Relaxed structures: W3Mo5N8

The Mo and W atoms of W3Mo5N8 were arranged in different patterns on the sites that they share. All patterns used one cell of 16 atoms with 8 of these sites, and the atoms and the lattice relaxed.

W3Mo5N8 (Cm), relaxed in r2SCAN (VASP):
{"group": "Cm", "cell": {"a": 9.991, "b": 5.753, "c": 5.66, "beta": 90.05}, "sites": [["Mo", "2a", 0.0136, 0.5, 0.9894], ["Mo", "2a", 0.0146, 0, 0.4915], ["Mo", "2a", 0.4861, 0, 0.4899], ["Mo", "4b", 0.2503, 0.2738, 0.9909], ["N", "2a", 0.1665, 0, 0.7659], ["N", "2a", 0.1683, 0.5, 0.7147], ["N", "2a", 0.3322, 0, 0.2188], ["N", "2a", 0.333, 0.5, 0.2675], ["N", "4b", 0.0843, 0.2484, 0.2397], ["N", "4b", 0.4164, 0.252, 0.7407], ["W", "2a", 0.4845, 0.5, 0.9918], ["W", "4b", 0.2495, 0.2254, 0.491]]}

W3Mo5N8 (C2/m), unstable to distortion according to a learned potential, relaxed in PBE (Quantum ESPRESSO) (doubtful: the cells may differ in a second way, such as a distortion that only some of them made, so their differences needn't come from the stated change):
{"group": "C2/m", "cell": {"a": 9.886, "b": 5.706, "c": 5.732, "beta": 90.02}, "sites": [["Mo", "2a", 0, 0, 0], ["Mo", "4e", 0.25, 0.25, 0], ["Mo", "4f", 0.25, 0.25, 0.5], ["N", "4i", 0.1646, 0.5, 0.7505], ["N", "4i", 0.1656, 0, 0.7493], ["N", "8j", 0.0819, 0.2515, 0.2505], ["W", "2b", 0, 0.5, 0], ["W", "2c", 0, 0, 0.5], ["W", "2d", 0, 0.5, 0.5]]}

W3Mo5N8 (P-3m1), unstable to distortion according to a learned potential, relaxed in PBE (Quantum ESPRESSO) (doubtful: the cells may differ in a second way, such as a distortion that only some of them made, so their differences needn't come from the stated change):
{"group": "P-3m1", "cell": {"a": 5.708, "c": 5.731}, "sites": [["Mo", "1a", 0, 0, 0], ["Mo", "1b", 0, 0, 0.5], ["Mo", "3f", 0, 0.5, 0.5], ["N", "2d", "1/3", "2/3", 0.7516], ["N", "6i", 0.1677, 0.3354, 0.2493], ["W", "3e", 0, 0.5, 0]]}
